Orthorhombic TiOsPb from first principles

TiOsPb was built from MnFeGe (P63/mmc) by replacing Mn by Ti, then replacing Ge by Pb, then replacing Fe by Os.

Structure relaxed by PBEsol in the program Quantum ESPRESSO. Also run on that structure: r2SCAN (VASP). Relaxed separately: the machine-learned potential PET-OMat-S.

Computing times, on virtual CPUs of a shared Intel Xeon server
Method | k-points | One run
PBEsol (Quantum ESPRESSO) | 7×5×4 | 7.5 min on 8 CPUs
v2-sregTM (VASP) | 7×5×4 | not given
r2SCAN (VASP) | 7×5×4 | not given
PET-OMat-S | n/a | under 1 s on 1 CPU
PBEsol+DMFT (w2dynamics) | 8×8×6 | not given
One run is the wall time to compute the 12-atom cell from scratch, at fixed geometry with those k-points, plus any analysis of its bands, orbitals and charges, which differs between methods. DMFT's k-points and times are for primitive cells, which can have fewer atoms, and one run covers its bands and all the iterations of its loop.

To within 0.02 Å, the relaxed crystal has the higher symmetry P63/mmc. A machine-learned potential finds that this structure, once disturbed, distorts and gains at least 142 meV per atom. In a test of crystals so near a higher symmetry, about one in twenty had stopped over 1 meV per atom short of its minimum. The density of states is a broadened average over interpolated bands, and can be 20% or more from the value at the Fermi level itself.

The crystal is orthorhombic (Cmcm). Its 12-atom cell in extended XYZ format, in Å:
12
Lattice="-4.6396 0 0 0 0 -5.5632 0 -8.0513 0" pbc="T T T"
Ti 0 0 0
Ti 0 0 -2.782
Ti -2.32 -4.026 0
Ti -2.32 -4.026 -2.782
Os 0 -5.359 -4.172
Os -2.32 -6.718 -1.391
Os -2.32 -1.333 -4.172
Os 0 -2.692 -1.391
Pb 0 -5.373 -1.391
Pb -2.32 -6.704 -4.172
Pb -2.32 -1.347 -1.391
Pb 0 -2.679 -4.172

Method | Formation energy (eV/atom) | Volume per atom (Å³) | Density of states within 0.4 eV of E_F (states/eV per atom)
PBEsol | 0.277 | 17.32 | 0.68
PET-OMat-S | 0.328 | 18.07 | n/a
r2SCAN | n/a | n/a | 0.61

It has no band gap in PBEsol, and the states at the Fermi level are mainly Ti d and Os d. Dynamical mean-field theory (PBEsol+DMFT in w2dynamics; U = 3.7 eV and J = 0.57 eV on Ti d) describes the paramagnet at 600 K. Such results depend on U and J. The paramagnet is a Fermi liquid. It has a mass enhancement of 1.1 and no large unscreened d moment.

At 0 K, PET-OMat-S finds it unstable against strain. In PBEsol it is unstable against its elements.